Relaxed structures: BaSe2S

Films of BaSe2S with (100) faces were cut to different thicknesses. Each has the bulk's composition, and bare surfaces. Indices refer to the conventional cell of the ordered crystal (P-421m). The in-plane lattice was held at the bulk's, and all atoms relaxed.

The (100) surface of BaSe2S (P-421m), 3.5 Å film, relaxed in HSE06 (VASP):
4
Lattice="7.1824 0 0 0 4.3489 0 0 0 15.6821" pbc="T T F"
Se 5.036 2.243 6.672
Ba 0 0.009 7.841
S 3.591 3.481 7.841
Se 2.146 2.243 9.011

The (100) surface of BaSe2S (P-421m), 3.5 Å film, relaxed in PBEsol (VASP):
4
Lattice="7.0475 0 0 0 4.2476 0 0 0 15.6821" pbc="T T F"
Se 4.917 2.171 6.626
S 3.524 3.464 7.841
Ba 0 4.232 7.841
Se 2.131 2.171 9.056

The (100) surface of BaSe2S (P-421m), 3.5 Å film, relaxed in r2SCAN (VASP):
4
Lattice="7.2006 0 0 0 4.3443 0 0 0 15.6821" pbc="T T F"
Se 5.045 2.235 6.661
Ba 0 0.007 7.841
S 3.6 3.491 7.841
Se 2.155 2.235 9.021

The (100) surface of BaSe2S (P-421m), 7.1 Å film, relaxed in HSE06 (VASP):
8
Lattice="7.1824 0 0 0 4.3489 0 0 0 19.208" pbc="T T F"
Se 5.122 2.245 6.424
S 3.71 3.45 7.601
Ba 6.882 4.341 8.143
Se 2.242 2.262 8.825
Se 5.833 2.087 10.383
Ba 3.291 0.008 11.065
S 0.119 0.899 11.607
Se 1.531 2.104 12.784

The (100) surface of BaSe2S (P-421m), 7.1 Å film, relaxed in PBEsol (VASP):
8
Lattice="7.0475 0 0 0 4.2476 0 0 0 19.208" pbc="T T F"
Se 4.993 2.176 6.433
S 3.641 3.42 7.658
Ba 6.8 4.235 8.129
Se 2.185 2.185 8.914
Se 5.708 2.062 10.294
Ba 3.276 0.012 11.079
S 0.117 0.828 11.55
Se 1.47 2.072 12.775

The (100) surface of BaSe2S (P-421m), 7.1 Å film, relaxed in r2SCAN (VASP):
8
Lattice="7.2006 0 0 0 4.3443 0 0 0 19.208" pbc="T T F"
Se 5.129 2.244 6.408
S 3.721 3.457 7.593
Ba 6.913 4.341 8.141
Se 2.239 2.25 8.831
Se 5.839 2.095 10.377
Ba 3.313 0.003 11.067
S 0.121 0.887 11.615
Se 1.528 2.101 12.8

The (100) surface of BaSe2S (P-421m), 10.6 Å film, relaxed in HSE06 (VASP):
12
Lattice="7.1824 0 0 0 4.3489 0 0 0 22.7339" pbc="T T F"
Se 5.211 2.246 6.385
S 3.888 3.448 7.677
Ba 7.105 4.344 8.007
Se 2.431 2.286 8.944
Se 5.815 2.091 10.097
S 0 0.892 11.367
Ba 3.591 4.346 11.367
Se 1.367 2.091 12.637
Se 4.752 2.286 13.79
Ba 0.077 4.344 14.727
S 3.294 3.448 15.057
Se 1.971 2.246 16.349

The (100) surface of BaSe2S (P-421m), 10.6 Å film, relaxed in PBEsol (VASP):
12
Lattice="7.0475 0 0 0 4.2476 0 0 0 22.7339" pbc="T T F"
Se 5.09 2.17 6.431
S 3.815 3.402 7.759
Ba 7.005 4.241 8.058
Se 2.351 2.197 9.037
Se 5.683 2.079 10.073
Ba 3.524 0.011 11.367
S 0 0.84 11.367
Se 1.365 2.079 12.661
Se 4.696 2.197 13.697
Ba 0.042 4.241 14.675
S 3.233 3.402 14.975
Se 1.958 2.17 16.303

The (100) surface of BaSe2S (P-421m), 10.6 Å film, relaxed in r2SCAN (VASP):
12
Lattice="7.2006 0 0 0 4.3443 0 0 0 22.7339" pbc="T T F"
Se 5.214 2.243 6.362
S 3.894 3.453 7.664
Ba 7.138 4.34 7.999
Se 2.424 2.273 8.946
Se 5.828 2.096 10.088
S 0 0.881 11.367
Ba 3.6 4.342 11.367
Se 1.372 2.096 12.646
Se 4.777 2.273 13.788
Ba 0.063 4.34 14.735
S 3.306 3.453 15.069
Se 1.987 2.243 16.371

The (100) surface of BaSe2S (P-421m), 14.1 Å film, relaxed in HSE06 (VASP):
16
Lattice="7.1824 0 0 0 4.3489 0 0 0 26.2597" pbc="T T F"
Se 5.124 2.209 6.349
S 3.796 3.413 7.633
Ba 7.019 4.305 7.971
Se 2.338 2.249 8.897
Se 5.774 2.055 10.07
Ba 3.467 4.323 11.283
S 7.113 0.865 11.391
Se 1.281 2.056 12.682
Se 4.872 2.293 13.578
S 3.522 3.484 14.868
Ba 7.058 0.026 14.977
Se 2.183 2.294 16.19
Se 5.93 2.1 17.363
Ba 3.427 0.044 18.289
S 0.205 0.936 18.627
Se 1.533 2.14 19.911

The (100) surface of BaSe2S (P-421m), 14.1 Å film, relaxed in PBEsol (VASP):
16
Lattice="7.0475 0 0 0 4.2476 0 0 0 26.2597" pbc="T T F"
Se 5.004 2.151 6.432
S 3.726 3.386 7.755
Ba 6.923 4.219 8.054
Se 2.264 2.178 9.03
Se 5.636 2.061 10.077
Ba 3.42 4.241 11.337
S 6.977 0.834 11.417
Se 1.288 2.054 12.72
Se 4.811 2.194 13.54
S 3.454 3.413 14.842
Ba 6.944 0.006 14.922
Se 2.113 2.187 16.182
Se 5.788 2.07 17.23
Ba 3.399 0.028 18.206
S 0.202 0.861 18.505
Se 1.48 2.097 19.828

The (100) surface of BaSe2S (P-421m), 14.1 Å film, relaxed in r2SCAN (VASP):
16
Lattice="7.2006 0 0 0 4.3443 0 0 0 26.2597" pbc="T T F"
Se 5.126 2.21 6.321
S 3.802 3.422 7.615
Ba 7.051 4.305 7.955
Se 2.333 2.24 8.894
Se 5.787 2.061 10.054
Ba 3.479 4.321 11.279
S 7.135 0.856 11.384
Se 1.289 2.058 12.683
Se 4.89 2.286 13.576
S 3.534 3.489 14.876
Ba 7.08 0.023 14.981
Se 2.187 2.283 16.205
Se 5.933 2.105 17.366
Ba 3.45 0.04 18.304
S 0.202 0.922 18.645
Se 1.526 2.134 19.939
